Relaxed structures: V2MoIr

In V2MoIr, one Ir atom in 8 was replaced by Ni or Pt. All runs used one cell of 32 atoms, in which the atoms and the lattice relaxed.

V2MoIr (Fm-3m), relaxed in PBEsol:
{"group": "Fm-3m", "cell": {"a": 6.022}, "sites": [["Ir", "4b", 0, 0, 0.5], ["Mo", "4a", 0, 0, 0], ["V", "8c", 0.25, 0.25, 0.25]]}

V2MoIr (Fm-3m), relaxed in HSE06:
{"group": "Fm-3m", "cell": {"a": 6.028}, "sites": [["Ir", "4b", 0, 0, 0.5], ["Mo", "4a", 0, 0, 0], ["V", "8c", 0.25, 0.25, 0.25]]}

Ni substituting for Ir in V2MoIr (Fm-3m), 1 in 8, spin-polarized, relaxed in r2SCAN:
{"group": "Fm-3m", "cell": {"a": 12.099}, "sites": [["Ir", "4a", 0, 0, 0], ["Ir", "24d", 0, 0.25, 0.25], ["Mo", "8c", 0.25, 0.25, 0.25], ["Mo", "24e", 0, 0, 0.2513], ["Ni", "4b", 0, 0, 0.5], ["V", "32f", 0.1244, 0.1244, 0.3756], ["V", "32f", 0.1248, 0.1248, 0.1248]]}

Ni substituting for Ir in V2MoIr (Fm-3m), 1 in 8, spin-polarized, relaxed in PBEsol:
{"group": "Fm-3m", "cell": {"a": 12.018}, "sites": [["Ir", "4a", 0, 0, 0], ["Ir", "24d", 0, 0.25, 0.25], ["Mo", "8c", 0.25, 0.25, 0.25], ["Mo", "24e", 0, 0, 0.2514], ["Ni", "4b", 0, 0, 0.5], ["V", "32f", 0.1242, 0.1242, 0.3758], ["V", "32f", 0.1248, 0.1248, 0.1248]]}

Ni substituting for Ir in V2MoIr (Fm-3m), 1 in 8, spin-polarized, relaxed in HSE06 (doubtful):
{"group": "Fm-3m", "cell": {"a": 12.129}, "sites": [["Ir", "4a", 0, 0, 0], ["Ir", "24d", 0, 0.25, 0.25], ["Mo", "8c", 0.25, 0.25, 0.25], ["Mo", "24e", 0, 0, 0.2505], ["Ni", "4b", 0, 0, 0.5], ["V", "32f", 0.1249, 0.1249, 0.1249], ["V", "32f", 0.1252, 0.1252, 0.3748]]}

Pt substituting for Ir in V2MoIr (Fm-3m), 1 in 8, relaxed in r2SCAN:
{"group": "Fm-3m", "cell": {"a": 12.126}, "sites": [["Ir", "4a", 0, 0, 0], ["Ir", "24d", 0, 0.25, 0.25], ["Mo", "8c", 0.25, 0.25, 0.25], ["Mo", "24e", 0, 0, 0.2513], ["Pt", "4b", 0, 0, 0.5], ["V", "32f", 0.1244, 0.1244, 0.1244], ["V", "32f", 0.1273, 0.1273, 0.3727]]}

Pt substituting for Ir in V2MoIr (Fm-3m), 1 in 8, relaxed in PBEsol:
{"group": "Fm-3m", "cell": {"a": 12.055}, "sites": [["Ir", "4a", 0, 0, 0], ["Ir", "24d", 0, 0.25, 0.25], ["Mo", "8c", 0.25, 0.25, 0.25], ["Mo", "24e", 0, 0, 0.2515], ["Pt", "4b", 0, 0, 0.5], ["V", "32f", 0.1244, 0.1244, 0.1244], ["V", "32f", 0.1273, 0.1273, 0.3726]]}

Pt substituting for Ir in V2MoIr (Fm-3m), 1 in 8, relaxed in HSE06:
{"group": "Fm-3m", "cell": {"a": 12.067}, "sites": [["Ir", "4a", 0, 0, 0], ["Ir", "24d", 0, 0.25, 0.25], ["Mo", "8c", 0.25, 0.25, 0.25], ["Mo", "24e", 0, 0, 0.2512], ["Pt", "4b", 0, 0, 0.5], ["V", "32f", 0.1244, 0.1244, 0.1244], ["V", "32f", 0.1273, 0.1273, 0.3727]]}
